Computed properties of Rb2Au2I3Cl3 (Fmm2)

This crystal was built from Cs2Au2I3Cl3 (Fmm2; itself made from CsAuI3 by substitution) by replacing Cs by Rb.

Structure relaxed by PBE in the program GPAW. Also run on that structure: the hybrid HSE06@PBE (GPAW). Relaxed separately: the machine-learned potential PET-MAD-S 1.6+D3(BJ).

Computing times, on virtual CPUs of a shared server
Method | k-points | One run
PBE (GPAW) | 4×4×4 | 3.6 min on 2 CPUs
r2SCAN (GPAW) | 4×4×4 | 5.9 min on 4 CPUs
HSE06@PBE (GPAW) | 2×2×2 | 1.9 min on 2 CPUs
PET-MAD-S 1.6+D3(BJ) | n/a | under 1 s on 1 CPU
One run is the wall time to compute the 10-atom cell from scratch, at fixed geometry with those k-points, plus any analysis of its bands, orbitals and charges, which differs between methods.

A machine-learned potential finds that this structure, once disturbed, distorts and gains at least 14 meV per atom. Spin-orbit coupling is left out of the properties listed below, though the crystal holds I. The formation energy's elemental references include the I2 molecule. In PBE, the conduction edge lies off the points of symmetry and was only roughly located, which at times puts the electron mass 10% or more off. In PBE, the valence edge lies off the points of symmetry and was only roughly located, which at times puts the hole mass 10% or more off.

The crystal is orthorhombic (Fmm2). Its primitive cell in POSCAR format:
Rb2Au2I3Cl3
1.0
-5.7058 -5.7034 0
-5.7058 0 -5.8013
0 -5.7034 -5.8013
Cl I Rb Au
3 3 2 2
Direct
0.7268 0.3165 0.6835
0.7842 0.7842 0.2158
0.3165 0.7268 0.2732
0.2278 0.2278 0.7722
0.7566 0.2263 0.2434
0.2263 0.7566 0.7737
0.2259 0.2259 0.2741
0.7259 0.7259 0.7741
0.5162 0.5162 0.4838
0.9938 0.9938 0.0062

Property | Method and value
Band gap (eV) | PBE gives 0.55, HSE06@PBE gives 0.93
Formation energy (eV/atom) | PBE gives −0.927, PET-MAD-S 1.6+D3(BJ) gives −1.123
Volume per atom (Å³) | PBE gives 37.76, PET-MAD-S 1.6+D3(BJ) gives 33.88
Harmonic-mean electron mass (m_e) | PBE gives 0.186
Harmonic-mean hole mass (m_e) | PBE gives 0.17

In PBE the gap is direct; the valence edge is mainly Au d and I p; the conduction edge is mainly I p and Au d.

At 0 K, PET-MAD-S 1.6+D3(BJ) finds it unstable, with imaginary vibration at the zone centre (down to 49i cm⁻¹).